Relaxed structures: MgCd3STe3

In MgCd3STe3, every S atom was replaced by O or Se. Each began in the structure of MgCd3STe3, and the atoms and the lattice relaxed within its symmetry.

MgCd3STe3 (Pm), relaxed in r2SCAN (our DFT code):
{"group": "Pm", "cell": {"a": 7.764, "b": 4.504, "c": 7.772, "beta": 109.11}, "sites": [["Cd", "1a", 0.2626, 0, 0.7364], ["Cd", "1a", 0.7558, 0, 0.2534], ["Cd", "1b", 0.2602, 0.5, 0.2753], ["Mg", "1b", 0.7169, 0.5, 0.7347], ["S", "1b", 0.3781, 0.5, 0.6284], ["Te", "1a", 0.3753, 0, 0.124], ["Te", "1a", 0.8741, 0, 0.6328], ["Te", "1b", 0.877, 0.5, 0.1148]]}

MgCd3STe3 (Pm), relaxed in optB88-vdW (SIESTA):
{"group": "Pm", "cell": {"a": 7.844, "b": 4.548, "c": 7.858, "beta": 109.05}, "sites": [["Cd", "1a", 0.2617, 0, 0.7366], ["Cd", "1a", 0.7557, 0, 0.2528], ["Cd", "1b", 0.2604, 0.5, 0.277], ["Mg", "1b", 0.718, 0.5, 0.7342], ["S", "1b", 0.3789, 0.5, 0.6297], ["Te", "1a", 0.375, 0, 0.1242], ["Te", "1a", 0.8732, 0, 0.6323], ["Te", "1b", 0.877, 0.5, 0.1132]]}

MgCd3OTe3 (Pm), unstable to distortion according to a learned potential, relaxed in PBEsol (our DFT code):
{"group": "Pm", "cell": {"a": 7.215, "b": 4.355, "c": 7.295, "beta": 103.9}, "sites": [["Cd", "1a", 0.2631, 0, 0.7258], ["Cd", "1a", 0.7765, 0, 0.2432], ["Cd", "1b", 0.2847, 0.5, 0.3269], ["Mg", "1b", 0.6524, 0.5, 0.7222], ["O", "1b", 0.3731, 0.5, 0.6367], ["Te", "1a", 0.3848, 0, 0.1281], ["Te", "1a", 0.8571, 0, 0.6282], ["Te", "1b", 0.9083, 0.5, 0.089]]}

MgCd3OTe3 (Pm), unstable to distortion according to a learned potential, relaxed in HSE06 (our DFT code):
{"group": "Pm", "cell": {"a": 7.329, "b": 4.421, "c": 7.396, "beta": 105.49}, "sites": [["Cd", "1a", 0.2626, 0, 0.7341], ["Cd", "1a", 0.7761, 0, 0.2418], ["Cd", "1b", 0.281, 0.5, 0.3229], ["Mg", "1b", 0.6575, 0.5, 0.7174], ["O", "1b", 0.381, 0.5, 0.633], ["Te", "1a", 0.3846, 0, 0.1333], ["Te", "1a", 0.8587, 0, 0.6271], ["Te", "1b", 0.8986, 0.5, 0.0903]]}

MgCd3SeTe3 (Pm), relaxed in optB88-vdW (SIESTA):
{"group": "Pm", "cell": {"a": 7.94, "b": 4.599, "c": 7.941, "beta": 109.25}, "sites": [["Cd", "1a", 0.2568, 0, 0.7414], ["Cd", "1a", 0.7551, 0, 0.2535], ["Cd", "1b", 0.2553, 0.5, 0.2648], ["Mg", "1b", 0.7302, 0.5, 0.7397], ["Se", "1b", 0.3789, 0.5, 0.628], ["Te", "1a", 0.3762, 0, 0.1249], ["Te", "1a", 0.8729, 0, 0.6318], ["Te", "1b", 0.8748, 0.5, 0.116]]}

MgCd3SeTe3 (Pm), held on the lattice of MgCd3STe3, relaxed in r2SCAN (our DFT code):
{"group": "Pm", "cell": {"a": 7.764, "b": 4.504, "c": 7.772, "beta": 109.11}, "sites": [["Cd", "1a", 0.2574, 0, 0.7415], ["Cd", "1a", 0.7552, 0, 0.2533], ["Cd", "1b", 0.256, 0.5, 0.2656], ["Mg", "1b", 0.7286, 0.5, 0.7394], ["Se", "1b", 0.3777, 0.5, 0.628], ["Te", "1a", 0.376, 0, 0.1246], ["Te", "1a", 0.8735, 0, 0.6317], ["Te", "1b", 0.8755, 0.5, 0.1159]]}

MgCd3SeTe3 (Pm), held on the lattice of MgCd3STe3, relaxed in PBEsol (our DFT code):
{"group": "Pm", "cell": {"a": 7.689, "b": 4.461, "c": 7.711, "beta": 109.02}, "sites": [["Cd", "1a", 0.254, 0, 0.7572], ["Cd", "1a", 0.7429, 0, 0.2571], ["Cd", "1b", 0.2643, 0.5, 0.256], ["Mg", "1b", 0.7377, 0.5, 0.7256], ["Se", "1b", 0.6269, 0.5, 0.3737], ["Te", "1a", 0.1258, 0, 0.3787], ["Te", "1a", 0.6323, 0, 0.8748], ["Te", "1b", 0.116, 0.5, 0.8769]]}

MgCd3SeTe3 (Pm), held on the lattice of MgCd3STe3, relaxed in HSE06 (our DFT code):
{"group": "Pm", "cell": {"a": 7.776, "b": 4.504, "c": 7.78, "beta": 109.2}, "sites": [["Cd", "1a", 0.2577, 0, 0.7417], ["Cd", "1a", 0.7548, 0, 0.2532], ["Cd", "1b", 0.2559, 0.5, 0.2651], ["Mg", "1b", 0.729, 0.5, 0.7397], ["Se", "1b", 0.3777, 0.5, 0.6277], ["Te", "1a", 0.3759, 0, 0.1246], ["Te", "1a", 0.8737, 0, 0.6317], ["Te", "1b", 0.8754, 0.5, 0.1163]]}
